Relaxed structures: TaPd6Bi

One point defect at a time was put into TaPd6Bi: Pd vacancy (next to 8 Pd and 4 Ta); Ta vacancy; Pd-on-Bi antisite. The perfect cell has 32 atoms. Its lattice was held, and the atoms relaxed.

A neutral Pd vacancy (next to 8 Pd and 4 Ta) in TaPd6Bi (P4/mmm), 32-atom cell, relaxed in r2SCAN:
{"group": "I4/mmm", "cell": {"a": 8.005, "c": 16.3}, "sites": [["Bi", "8f", 0.25, 0.25, 0.25], ["Pd", "2a", 0, 0, 0], ["Pd", "4c", 0, 0.5, 0], ["Pd", "4d", 0, 0.5, 0.25], ["Pd", "4e", 0, 0, 0.2551], ["Pd", "16n", 0, 0.243, 0.3914], ["Pd", "16n", 0, 0.2512, 0.1147], ["Ta", "8h", 0.2498, 0.2498, 0.5]]}

A neutral Pd vacancy (next to 8 Pd and 4 Ta) in TaPd6Bi (P4/mmm), 32-atom cell, relaxed in PBEsol:
{"group": "I4/mmm", "cell": {"a": 7.952, "c": 16.151}, "sites": [["Bi", "8f", 0.25, 0.25, 0.25], ["Pd", "2a", 0, 0, 0], ["Pd", "4c", 0, 0.5, 0], ["Pd", "4d", 0, 0.5, 0.25], ["Pd", "4e", 0, 0, 0.2541], ["Pd", "16n", 0, 0.2436, 0.3902], ["Pd", "16n", 0, 0.2511, 0.1154], ["Ta", "8h", 0.2495, 0.2495, 0.5]]}

A neutral Ta vacancy in TaPd6Bi (P4/mmm), 32-atom cell, relaxed in r2SCAN:
{"group": "I4/mmm", "cell": {"a": 8.005, "c": 16.3}, "sites": [["Bi", "4d", 0, 0.5, 0.25], ["Bi", "4e", 0, 0, 0.2424], ["Pd", "8f", 0.25, 0.25, 0.25], ["Pd", "8h", 0.2431, 0.2431, 0.5], ["Pd", "16n", 0, 0.2485, 0.3822], ["Pd", "16n", 0, 0.2516, 0.1114], ["Ta", "2b", 0, 0, 0.5], ["Ta", "4c", 0, 0.5, 0]]}

A neutral Ta vacancy in TaPd6Bi (P4/mmm), 32-atom cell, relaxed in PBEsol:
{"group": "I4/mmm", "cell": {"a": 7.952, "c": 16.151}, "sites": [["Bi", "4d", 0, 0.5, 0.25], ["Bi", "4e", 0, 0, 0.2432], ["Pd", "8f", 0.25, 0.25, 0.25], ["Pd", "8h", 0.2441, 0.2441, 0.5], ["Pd", "16n", 0, 0.2488, 0.3819], ["Pd", "16n", 0, 0.2509, 0.1125], ["Ta", "2b", 0, 0, 0.5], ["Ta", "4c", 0, 0.5, 0]]}

A neutral Pd-on-Bi antisite in TaPd6Bi (P4/mmm), 32-atom cell, relaxed in r2SCAN:
{"group": "I4/mmm", "cell": {"a": 8.005, "c": 16.3}, "sites": [["Bi", "2b", 0, 0, 0.5], ["Bi", "4c", 0, 0.5, 0], ["Pd", "2a", 0, 0, 0], ["Pd", "8f", 0.25, 0.25, 0.25], ["Pd", "8h", 0.2445, 0.2445, 0], ["Pd", "16n", 0, 0.247, 0.1339], ["Pd", "16n", 0, 0.2499, 0.3643], ["Ta", "4d", 0, 0.5, 0.25], ["Ta", "4e", 0, 0, 0.2468]]}

A neutral Pd-on-Bi antisite in TaPd6Bi (P4/mmm), 32-atom cell, relaxed in PBEsol:
{"group": "I4/mmm", "cell": {"a": 7.952, "c": 16.151}, "sites": [["Bi", "2b", 0, 0, 0.5], ["Bi", "4c", 0, 0.5, 0], ["Pd", "2a", 0, 0, 0], ["Pd", "8f", 0.25, 0.25, 0.25], ["Pd", "8h", 0.2443, 0.2443, 0], ["Pd", "16n", 0, 0.2469, 0.133], ["Pd", "16n", 0, 0.2499, 0.3653], ["Ta", "4d", 0, 0.5, 0.25], ["Ta", "4e", 0, 0, 0.2471]]}
